Relaxed structures: CeRu2CP

Biaxial strain was applied to CeRu2CP in the (001) plane. Positive strain is tensile. The atoms and the rest of the lattice relaxed, so that the only stress is the imposed one.

CeRu2CP (Cmcm), relaxed in r2SCAN (VASP):
{"group": "Cmcm", "cell": {"a": 3.861, "b": 11.032, "c": 7.037}, "sites": [["C", "4a", 0, 0, 0], ["Ce", "4c", 0, 0.4506, 0.75], ["P", "4c", 0, 0.2724, 0.25], ["Ru", "8f", 0, 0.1665, 0.5533]]}

CeRu2CP (Cmcm), +0.75% biaxial strain in the (001) plane, relaxed in r2SCAN (VASP):
{"group": "Cmcm", "cell": {"a": 3.89, "b": 11.115, "c": 6.993}, "sites": [["C", "4a", 0, 0, 0], ["Ce", "4c", 0, 0.4501, 0.25], ["P", "4c", 0, 0.2725, 0.75], ["Ru", "8f", 0, 0.1659, 0.0526]]}

CeRu2CP (Cmcm), +0.75% biaxial strain in the (001) plane, relaxed in PBEsol (VASP):
{"group": "Cmcm", "cell": {"a": 3.847, "b": 11.037, "c": 6.955}, "sites": [["C", "4a", 0, 0, 0], ["Ce", "4c", 0, 0.4504, 0.75], ["P", "4c", 0, 0.2728, 0.25], ["Ru", "8f", 0, 0.1668, 0.5538]]}

CeRu2CP (Cmcm), +1.5% biaxial strain in the (001) plane, relaxed in r2SCAN (VASP):
{"group": "Cmcm", "cell": {"a": 3.919, "b": 11.198, "c": 6.95}, "sites": [["C", "4a", 0, 0, 0], ["Ce", "4c", 0, 0.4495, 0.75], ["P", "4c", 0, 0.2725, 0.25], ["Ru", "8f", 0, 0.1652, 0.5519]]}

CeRu2CP (Cmcm), +1.5% biaxial strain in the (001) plane, relaxed in PBEsol (VASP):
{"group": "Cmcm", "cell": {"a": 3.876, "b": 11.119, "c": 6.91}, "sites": [["C", "4a", 0, 0, 0], ["Ce", "4c", 0, 0.4498, 0.75], ["P", "4c", 0, 0.2731, 0.25], ["Ru", "8f", 0, 0.1662, 0.5531]]}

CeRu2CP (Cmcm), +2.25% biaxial strain in the (001) plane, relaxed in r2SCAN (VASP):
{"group": "Cmcm", "cell": {"a": 3.948, "b": 11.281, "c": 6.909}, "sites": [["C", "4a", 0, 0, 0], ["Ce", "4c", 0, 0.449, 0.25], ["P", "4c", 0, 0.2724, 0.75], ["Ru", "8f", 0, 0.1645, 0.0512]]}

CeRu2CP (Cmcm), +2.25% biaxial strain in the (001) plane, relaxed in PBEsol (VASP):
{"group": "Cmcm", "cell": {"a": 3.904, "b": 11.201, "c": 6.866}, "sites": [["C", "4a", 0, 0, 0], ["Ce", "4c", 0, 0.4493, 0.75], ["P", "4c", 0, 0.2733, 0.25], ["Ru", "8f", 0, 0.1656, 0.5524]]}

CeRu2CP (Cmcm), +2.25% biaxial strain in the (001) plane, other dimensions held, relaxed in r2SCAN (VASP):
{"group": "Cmcm", "cell": {"a": 3.948, "b": 11.281, "c": 7.037}, "sites": [["C", "4a", 0, 0, 0], ["Ce", "4c", 0, 0.4498, 0.25], ["P", "4c", 0, 0.2717, 0.75], ["Ru", "8f", 0, 0.1645, 0.0515]]}

CeRu2CP (Cmcm), +2.25% biaxial strain in the (001) plane, other dimensions held, relaxed in PBEsol (VASP):
{"group": "Cmcm", "cell": {"a": 3.904, "b": 11.201, "c": 7.002}, "sites": [["C", "4a", 0, 0, 0], ["Ce", "4c", 0, 0.4499, 0.75], ["P", "4c", 0, 0.2725, 0.25], ["Ru", "8f", 0, 0.1656, 0.5529]]}
